Relaxed structures: VRh2

Films of VRh2 were cut with (001), (010) or (100) faces. Each has the bulk's composition, and bare surfaces. The in-plane lattice was held at the bulk's, and all atoms relaxed.

VRh2 (Pnma), relaxed in PBEsol:
{"group": "Pnma", "cell": {"a": 5.154, "b": 4.071, "c": 7.656}, "sites": [["Rh", "4c", 0.0487, 0.25, 0.2076], ["Rh", "4c", 0.1635, 0.25, 0.5624], ["V", "4c", 0.1888, 0.25, 0.8876]]}

The (001) surface of VRh2 (Pnma), 15.3 Å film, relaxed in r2SCAN:
24
Lattice="5.1774 0 0 0 4.1048 0 0 0 27.3597" pbc="T T F"
Rh 1.877 3.079 6.711
V 4.368 3.079 6.979
Rh 0.329 1.026 7.53
Rh 2.941 1.026 8.184
V 1.68 3.079 8.984
Rh 4.328 3.079 9.375
Rh 0.857 1.026 10.319
V 3.568 1.026 10.678
Rh 2.366 3.079 11.451
Rh 4.962 3.079 12.099
V 0.963 1.026 12.82
Rh 3.42 1.026 13.179
Rh 1.757 3.079 14.18
V 4.214 3.079 14.539
Rh 0.216 1.026 15.26
Rh 2.811 1.026 15.909
V 1.609 3.079 16.682
Rh 4.321 3.079 17.041
Rh 0.849 1.026 17.985
V 3.498 1.026 18.376
Rh 2.237 3.079 19.175
Rh 4.848 3.079 19.83
V 0.809 1.026 20.381
Rh 3.301 1.026 20.649

The (001) surface of VRh2 (Pnma), 15.3 Å film, relaxed in PBEsol:
24
Lattice="5.1536 0 0 0 4.0722 0 0 0 27.3597" pbc="T T F"
Rh 1.94 3.054 6.725
V 4.434 3.054 7.003
Rh 0.445 1.018 7.571
Rh 3.027 1.018 8.146
V 1.7 3.054 8.999
Rh 4.327 3.054 9.404
Rh 0.855 1.018 10.341
V 3.549 1.018 10.664
Rh 2.333 3.054 11.481
Rh 4.919 3.054 12.087
V 0.971 1.018 12.824
Rh 3.417 1.018 13.183
Rh 1.737 3.054 14.177
V 4.183 3.054 14.536
Rh 0.235 1.018 15.272
Rh 2.82 1.018 15.878
V 1.604 3.054 16.696
Rh 4.299 3.054 17.019
Rh 0.827 1.018 17.956
V 3.454 1.018 18.361
Rh 2.126 3.054 19.214
Rh 4.709 3.054 19.788
V 0.719 1.018 20.357
Rh 3.214 1.018 20.635

The (010) surface of VRh2 (Pnma), 8.1 Å film, relaxed in r2SCAN:
24
Lattice="7.6819 0 0 0 5.1774 0 0 0 19.1059" pbc="T T F"
Rh 1.536 0.176 6.508
V 6.917 0.995 6.5
Rh 2.305 2.765 6.508
V 4.606 3.583 6.5
Rh 4.399 0.797 6.577
Rh 7.124 3.386 6.577
V 2.941 1.609 8.467
Rh 5.426 2.421 8.529
V 0.9 4.197 8.467
Rh 6.097 5.009 8.529
Rh 0.453 1.713 8.575
Rh 3.388 4.302 8.575
Rh 4.294 0.876 10.531
Rh 7.229 3.464 10.531
Rh 1.585 0.168 10.577
V 6.782 0.98 10.638
Rh 2.256 2.757 10.577
V 4.741 3.569 10.638
Rh 0.558 1.792 12.529
Rh 3.283 4.381 12.529
V 3.076 1.594 12.606
Rh 5.376 2.413 12.598
V 0.765 4.183 12.606
Rh 6.146 5.001 12.598

The (010) surface of VRh2 (Pnma), 8.1 Å film, relaxed in PBEsol:
24
Lattice="7.6551 0 0 0 5.1536 0 0 0 19.1059" pbc="T T F"
Rh 1.557 0.198 6.539
V 6.886 0.996 6.513
Rh 2.27 2.775 6.539
V 4.597 3.572 6.513
Rh 4.36 0.831 6.611
Rh 7.122 3.407 6.611
V 2.91 1.589 8.478
Rh 5.429 2.399 8.53
V 0.917 4.166 8.478
Rh 6.054 4.976 8.53
Rh 0.438 1.688 8.584
Rh 3.39 4.265 8.584
Rh 4.265 0.889 10.522
Rh 7.217 3.466 10.522
Rh 1.601 0.178 10.576
V 6.738 0.988 10.628
Rh 2.226 2.755 10.576
V 4.745 3.565 10.628
Rh 0.533 1.746 12.495
Rh 3.295 4.323 12.495
V 3.058 1.581 12.593
Rh 5.385 2.379 12.567
V 0.77 4.158 12.593
Rh 6.098 4.956 12.567

The (100) surface of VRh2 (Pnma), 10.3 Å film, relaxed in r2SCAN:
24
Lattice="4.1048 0 0 0 7.6819 0 0 0 22.8056" pbc="T T F"
Rh 1.026 2.242 6.594
Rh 1.026 7.182 7.169
V 1.026 4.641 7.298
V 3.079 0.849 7.749
Rh 3.079 3.421 7.964
Rh 3.079 6.052 8.578
Rh 1.026 1.649 9.11
Rh 1.026 4.368 9.626
V 1.026 6.915 9.673
V 3.079 2.984 10.423
Rh 3.079 0.506 10.544
Rh 3.079 5.416 11.174
Rh 1.026 2.266 11.632
Rh 1.026 7.176 12.261
V 1.026 4.698 12.383
V 3.079 0.766 13.133
Rh 3.079 3.314 13.179
Rh 3.079 6.033 13.696
Rh 1.026 1.63 14.228
Rh 1.026 4.261 14.842
V 1.026 6.833 15.057
V 3.079 3.041 15.508
Rh 3.079 0.5 15.637
Rh 3.079 5.44 16.211

The (100) surface of VRh2 (Pnma), 10.3 Å film, relaxed in PBEsol:
24
Lattice="4.0722 0 0 0 7.6551 0 0 0 22.8056" pbc="T T F"
Rh 1.018 2.24 6.631
Rh 1.018 7.204 7.219
V 1.018 4.678 7.314
V 3.054 0.882 7.741
Rh 3.054 3.428 7.976
Rh 3.054 6.019 8.554
Rh 1.018 1.648 9.137
Rh 1.018 4.338 9.653
V 1.018 6.865 9.73
V 3.054 2.966 10.415
Rh 3.054 0.489 10.521
Rh 3.054 5.423 11.148
Rh 1.018 2.232 11.658
Rh 1.018 7.166 12.285
V 1.018 4.689 12.391
V 3.054 0.79 13.075
Rh 3.054 3.317 13.153
Rh 3.054 6.007 13.669
Rh 1.018 1.636 14.252
Rh 1.018 4.227 14.829
V 1.018 6.773 15.065
V 3.054 2.977 15.492
Rh 3.054 0.451 15.586
Rh 3.054 5.415 16.174
